Relaxed structures: LaYP2

One point defect at a time was put into LaYP2: P vacancy (next to 2 La and 4 Y); P vacancy (next to 4 La and 2 Y); La vacancy. The perfect cell has 32 atoms. Its lattice was held, and the atoms relaxed.

LaYP2 (P4/mmm), relaxed in r2SCAN+SOC:
{"group": "P4/mmm", "cell": {"a": 4.168, "c": 5.881}, "sites": [["La", "1a", 0, 0, 0], ["P", "1b", 0, 0, 0.5], ["P", "1c", 0.5, 0.5, 0], ["Y", "1d", 0.5, 0.5, 0.5]]}

A neutral P vacancy (next to 2 La and 4 Y) in LaYP2 (P4/mmm), 32-atom cell, relaxed in r2SCAN:
{"group": "I4/mmm", "cell": {"a": 11.789, "c": 11.763}, "sites": [["La", "4d", 0, 0.5, 0.25], ["La", "4e", 0, 0, 0.2501], ["La", "8f", 0.25, 0.25, 0.25], ["P", "2a", 0, 0, 0], ["P", "4c", 0, 0.5, 0], ["P", "8h", 0.249, 0.249, 0.5], ["P", "16n", 0, 0.249, 0.2522], ["Y", "8i", 0, 0.2483, 0], ["Y", "8j", 0, 0.2624, 0.5]]}

A neutral P vacancy (next to 2 La and 4 Y) in LaYP2 (P4/mmm), 32-atom cell, relaxed in PBEsol:
{"group": "I4/mmm", "cell": {"a": 11.616, "c": 11.579}, "sites": [["La", "4d", 0, 0.5, 0.25], ["La", "4e", 0, 0, 0.2489], ["La", "8f", 0.25, 0.25, 0.25], ["P", "2a", 0, 0, 0], ["P", "4c", 0, 0.5, 0], ["P", "8h", 0.2485, 0.2485, 0.5], ["P", "16n", 0, 0.249, 0.2521], ["Y", "8i", 0, 0.2488, 0], ["Y", "8j", 0, 0.2636, 0.5]]}

A neutral P vacancy (next to 2 La and 4 Y) in LaYP2 (P4/mmm), 32-atom cell, relaxed in r2SCAN+SOC:
{"group": "I4/mmm", "cell": {"a": 11.788, "c": 11.762}, "sites": [["La", "4d", 0, 0.5, 0.25], ["La", "4e", 0, 0, 0.2501], ["La", "8f", 0.25, 0.25, 0.25], ["P", "2a", 0, 0, 0], ["P", "4c", 0, 0.5, 0], ["P", "8h", 0.249, 0.249, 0.5], ["P", "16n", 0, 0.249, 0.2522], ["Y", "8i", 0, 0.2483, 0], ["Y", "8j", 0, 0.2625, 0.5]]}

A neutral P vacancy (next to 4 La and 2 Y) in LaYP2 (P4/mmm), 32-atom cell, relaxed in r2SCAN:
{"group": "I4/mmm", "cell": {"a": 11.789, "c": 11.763}, "sites": [["La", "8i", 0, 0.2518, 0], ["La", "8j", 0, 0.2512, 0.5], ["P", "2b", 0, 0, 0.5], ["P", "4c", 0, 0.5, 0], ["P", "8h", 0.2488, 0.2488, 0], ["P", "16n", 0, 0.248, 0.2491], ["Y", "4d", 0, 0.5, 0.25], ["Y", "4e", 0, 0, 0.2631], ["Y", "8f", 0.25, 0.25, 0.25]]}

A neutral P vacancy (next to 4 La and 2 Y) in LaYP2 (P4/mmm), 32-atom cell, relaxed in PBEsol:
{"group": "I4/mmm", "cell": {"a": 11.616, "c": 11.579}, "sites": [["La", "8i", 0, 0.2525, 0], ["La", "8j", 0, 0.2509, 0.5], ["P", "2b", 0, 0, 0.5], ["P", "4c", 0, 0.5, 0], ["P", "8h", 0.2489, 0.2489, 0], ["P", "16n", 0, 0.248, 0.249], ["Y", "4d", 0, 0.5, 0.25], ["Y", "4e", 0, 0, 0.2638], ["Y", "8f", 0.25, 0.25, 0.25]]}

A neutral P vacancy (next to 4 La and 2 Y) in LaYP2 (P4/mmm), 32-atom cell, relaxed in r2SCAN+SOC:
{"group": "I4/mmm", "cell": {"a": 11.788, "c": 11.762}, "sites": [["La", "8i", 0, 0.2519, 0], ["La", "8j", 0, 0.2511, 0.5], ["P", "2b", 0, 0, 0.5], ["P", "4c", 0, 0.5, 0], ["P", "8h", 0.2488, 0.2488, 0], ["P", "16n", 0, 0.248, 0.2491], ["Y", "4d", 0, 0.5, 0.25], ["Y", "4e", 0, 0, 0.2632], ["Y", "8f", 0.25, 0.25, 0.25]]}

A neutral La vacancy in LaYP2 (P4/mmm), 32-atom cell, relaxed in r2SCAN:
{"group": "I4/mmm", "cell": {"a": 11.789, "c": 11.763}, "sites": [["La", "2b", 0, 0, 0.5], ["La", "4c", 0, 0.5, 0], ["La", "8h", 0.2476, 0.2476, 0], ["P", "4d", 0, 0.5, 0.25], ["P", "4e", 0, 0, 0.2514], ["P", "8f", 0.25, 0.25, 0.25], ["P", "8i", 0, 0.2544, 0], ["P", "8j", 0, 0.2493, 0.5], ["Y", "16n", 0, 0.2481, 0.2482]]}

A neutral La vacancy in LaYP2 (P4/mmm), 32-atom cell, relaxed in PBEsol:
{"group": "I4/mmm", "cell": {"a": 11.616, "c": 11.579}, "sites": [["La", "2b", 0, 0, 0.5], ["La", "4c", 0, 0.5, 0], ["La", "8h", 0.2477, 0.2477, 0], ["P", "4d", 0, 0.5, 0.25], ["P", "4e", 0, 0, 0.2501], ["P", "8f", 0.25, 0.25, 0.25], ["P", "8i", 0, 0.2536, 0], ["P", "8j", 0, 0.2492, 0.5], ["Y", "16n", 0, 0.2484, 0.2485]]}

A neutral La vacancy in LaYP2 (P4/mmm), 32-atom cell, relaxed in r2SCAN+SOC:
{"group": "I4/mmm", "cell": {"a": 11.788, "c": 11.762}, "sites": [["La", "2b", 0, 0, 0.5], ["La", "4c", 0, 0.5, 0], ["La", "8h", 0.2476, 0.2476, 0], ["P", "4d", 0, 0.5, 0.25], ["P", "4e", 0, 0, 0.2514], ["P", "8f", 0.25, 0.25, 0.25], ["P", "8i", 0, 0.2546, 0], ["P", "8j", 0, 0.2493, 0.5], ["Y", "16n", 0, 0.2481, 0.2482]]}
